Relaxed structures: Rh3Pd

In Rh3Pd, one Rh atom in 24 (next to 12 Rh) was replaced by Ru or Ir. All runs used one cell of 32 atoms, in which the atoms and the lattice relaxed.

Rh3Pd (P4/mmm), relaxed in HSE06:
{"group": "P4/mmm", "cell": {"a": 2.69, "c": 7.64}, "sites": [["Pd", "1b", 0, 0, 0.5], ["Rh", "1a", 0, 0, 0], ["Rh", "2h", 0.5, 0.5, 0.2403]]}

Ru substituting for Rh (next to 12 Rh) in Rh3Pd (P4/mmm), 1 in 24, relaxed in r2SCAN:
{"group": "I4/mmm", "cell": {"a": 7.643, "c": 15.349}, "sites": [["Pd", "4d", 0, 0.5, 0.25], ["Pd", "4e", 0, 0, 0.2505], ["Pd", "8f", 0.25, 0.25, 0.25], ["Rh", "2b", 0, 0, 0.5], ["Rh", "4c", 0, 0.5, 0], ["Rh", "8h", 0.2478, 0.2478, 0], ["Rh", "16n", 0, 0.2491, 0.1203], ["Rh", "16n", 0, 0.2499, 0.3798], ["Ru", "2a", 0, 0, 0]]}

Ru substituting for Rh (next to 12 Rh) in Rh3Pd (P4/mmm), 1 in 24, relaxed in PBEsol:
{"group": "I4/mmm", "cell": {"a": 7.597, "c": 15.261}, "sites": [["Pd", "4d", 0, 0.5, 0.25], ["Pd", "4e", 0, 0, 0.2504], ["Pd", "8f", 0.25, 0.25, 0.25], ["Rh", "2b", 0, 0, 0.5], ["Rh", "4c", 0, 0.5, 0], ["Rh", "8h", 0.2481, 0.2481, 0], ["Rh", "16n", 0, 0.2492, 0.1206], ["Rh", "16n", 0, 0.25, 0.3794], ["Ru", "2a", 0, 0, 0]]}

Ru substituting for Rh (next to 12 Rh) in Rh3Pd (P4/mmm), 1 in 24, relaxed in HSE06:
{"group": "I4/mmm", "cell": {"a": 7.603, "c": 15.296}, "sites": [["Pd", "4d", 0, 0.5, 0.25], ["Pd", "4e", 0, 0, 0.251], ["Pd", "8f", 0.25, 0.25, 0.25], ["Rh", "2b", 0, 0, 0.5], ["Rh", "4c", 0, 0.5, 0], ["Rh", "8h", 0.2467, 0.2467, 0], ["Rh", "16n", 0, 0.249, 0.12], ["Rh", "16n", 0, 0.2499, 0.3805], ["Ru", "2a", 0, 0, 0]]}

Ir substituting for Rh (next to 12 Rh) in Rh3Pd (P4/mmm), 1 in 24, relaxed in r2SCAN:
{"group": "I4/mmm", "cell": {"a": 7.649, "c": 15.353}, "sites": [["Ir", "2a", 0, 0, 0], ["Pd", "4d", 0, 0.5, 0.25], ["Pd", "4e", 0, 0, 0.2506], ["Pd", "8f", 0.25, 0.25, 0.25], ["Rh", "2b", 0, 0, 0.5], ["Rh", "4c", 0, 0.5, 0], ["Rh", "8h", 0.2489, 0.2489, 0], ["Rh", "16n", 0, 0.2499, 0.3797], ["Rh", "16n", 0, 0.25, 0.1207]]}

Ir substituting for Rh (next to 12 Rh) in Rh3Pd (P4/mmm), 1 in 24, relaxed in PBEsol:
{"group": "I4/mmm", "cell": {"a": 7.603, "c": 15.265}, "sites": [["Ir", "2a", 0, 0, 0], ["Pd", "4d", 0, 0.5, 0.25], ["Pd", "4e", 0, 0, 0.2505], ["Pd", "8f", 0.25, 0.25, 0.25], ["Rh", "2b", 0, 0, 0.5], ["Rh", "4c", 0, 0.5, 0], ["Rh", "8h", 0.2491, 0.2491, 0], ["Rh", "16n", 0, 0.2499, 0.3793], ["Rh", "16n", 0, 0.25, 0.121]]}

Ir substituting for Rh (next to 12 Rh) in Rh3Pd (P4/mmm), 1 in 24, relaxed in HSE06:
{"group": "I4/mmm", "cell": {"a": 7.61, "c": 15.296}, "sites": [["Ir", "2a", 0, 0, 0], ["Pd", "4d", 0, 0.5, 0.25], ["Pd", "4e", 0, 0, 0.2508], ["Pd", "8f", 0.25, 0.25, 0.25], ["Rh", "2b", 0, 0, 0.5], ["Rh", "4c", 0, 0.5, 0], ["Rh", "8h", 0.248, 0.248, 0], ["Rh", "16n", 0, 0.2498, 0.3804], ["Rh", "16n", 0, 0.25, 0.1204]]}
